Relaxed structures: CaPbTi2O6

In CaPbTi2O6, a fraction x of the Ti atoms was replaced by Hf. Every composition used one cell of 10 atoms with 2 of these sites, and the atoms and the lattice relaxed.

CaPbHfTiO6 (Pm), unstable to distortion according to a learned potential, relaxed in PBEsol (VASP):
{"group": "Pm", "cell": {"a": 4.168, "b": 3.956, "c": 7.887, "beta": 90.06}, "sites": [["Ca", "1a", 0.8609, 0, 0.4983], ["Hf", "1b", 0.4422, 0.5, 0.7486], ["O", "1a", 0.5048, 0, 0.2527], ["O", "1a", 0.522, 0, 0.7422], ["O", "1b", 0.5085, 0.5, 0.4893], ["O", "1b", 0.5131, 0.5, 0.0094], ["O", "1b", 0.9729, 0.5, 0.7229], ["O", "1b", 0.9963, 0.5, 0.2624], ["Pb", "1a", 0.8757, 0, 0.0168], ["Ti", "1b", 0.4234, 0.5, 0.2575]]}

CaPbHf2O6 (Pmm2), unstable to distortion according to a learned potential, relaxed in LDA+U (SIESTA):
{"group": "Pmm2", "cell": {"a": 4.013, "b": 8.05, "c": 4.157}, "sites": [["Ca", "1b", 0, 0.5, 0.854], ["Hf", "2h", 0.5, 0.2534, 0.4407], ["O", "1c", 0.5, 0, 0.5148], ["O", "1d", 0.5, 0.5, 0.5127], ["O", "2g", 0, 0.2553, 0.5165], ["O", "2h", 0.5, 0.2645, 0.9698], ["Pb", "1a", 0, 0, 0.884]]}
